Hexagonal Co4Ga2O7 from first principles

The starting structure is that of Zn4InGaO7 (P63/mmc), with Zn replaced by Co, and In replaced by Ga.

VASP relaxed the atoms and the lattice in PBE+U, with PBE PAW potentials (O, Co, Ga_d), a 520 eV cutoff, Gaussian smearing of 0.05 eV, U = 3.32 eV on Co d and 8×8×1 k-points along the computed cell's own vectors. r2SCAN was run once at that geometry, with no U, from the same starting spins. The spins are collinear and spin–orbit coupling is left out, so no moment has an orbital part. An atom's moment is the part within a sphere round it, so the atoms' moments needn't add up to the cell's. In a test, such moments on V to Ni lay typically 0.2 to 0.4 μB from measured ordered moments. In a test, a search of spin orders like the one below ended with antiparallel spins for three in four known antiferromagnets, and with parallel ones for seven in eight ferromagnets.

Computing times, on virtual CPUs of a shared Intel Xeon server
Method | k-points | Work | Runs | Total CPU time
PBE+U (VASP) | 8×8×1 | 1 cell of 26 atoms, relaxed | 6 | 3.7 h
r2SCAN (VASP) | 8×8×1 | 1 cell of 26 atoms, fixed geometry | 1 | 66 min
A total includes any relaxation, mostly from another method's geometry, and further runs for band edges, spin states, other properties or references, whose cells and meshes can differ.

The PBE+U formation energy is against the pure elements, each relaxed by the same method but with no U on Co. It includes the fitted corrections of Wang et al. (2021) that the Materials Project uses: −0.687 eV for each O and −1.638 eV for each Co. In a test on known compounds, such values lay typically 0.05 eV per atom from measured enthalpies, and over 0.18 in one case of ten. It doesn't show whether the crystal is stable against other compounds.

The crystal is hexagonal (P63/mmc). Its 26-atom cell in fractional coordinates:
a, b, c = 3.254, 3.254, 33.004 Å; α, β, γ = 90°, 90°, 120°
O 0.3333 0.6667 0.9708
O 0.6667 0.3333 0.0292
O 0.6667 0.3333 0.4708
O 0.3333 0.6667 0.5292
O 0 0 0.8904
O 0 0 0.1096
O 0 0 0.3904
O 0 0 0.6096
O 0.3333 0.6667 0.8107
O 0.6667 0.3333 0.1893
O 0.6667 0.3333 0.3107
O 0.3333 0.6667 0.6893
O 0 0 0.75
O 0 0 0.25
Co 0.3333 0.6667 0.9106
Co 0.6667 0.3333 0.0894
Co 0.6667 0.3333 0.4106
Co 0.3333 0.6667 0.5894
Co 0 0 0.8305
Co 0 0 0.1695
Co 0 0 0.3305
Co 0 0 0.6695
Ga 0.3333 0.6667 0.75
Ga 0.6667 0.3333 0.25
Ga 0 0 0
Ga 0 0 0.5

Spin moments in μB, in the same order of atoms:
PBE+U: 0.03 −0.03 0.03 −0.03 0.09 −0.09 0.09 −0.09 −0.13 0.13 −0.13 0.13 0.00 0.00 2.67 −2.67 2.67 −2.67 −2.67 2.67 −2.67 2.67 0.00 0.00 0.00 0.00
r2SCAN: 0.04 −0.04 0.04 −0.04 0.13 −0.13 0.13 −0.13 −0.17 0.17 −0.17 0.17 0.00 0.00 2.60 −2.60 2.60 −2.60 −2.60 2.60 −2.60 2.60 0.00 0.00 0.00 0.00

Net spin moment of the 26-atom cell: PBE+U gives 0.00 μB, r2SCAN gives 0.00 μB
Formation energy: PBE+U gives −1.628 eV/atom
Volume: PBE+U gives 11.64 Å³ per atom

In PBE+U the state given has antiparallel spins that cancel, and a gap at the computed k-points. Its spins started with sizes of 4 μB on Co. The crystal was first relaxed from a start with parallel spins, and two other patterns of signs were then tried at that geometry. The lower lay 21 meV per atom of Co below the first state, so it was relaxed in its turn and is the one given. The first had parallel spins, with a net moment of 24.00 μB for this cell. An order that wasn't tried may lie lower. The relaxation kept the symmetry of the atoms and their starting spins. Any distortions of under 0.02 Å were then averaged out.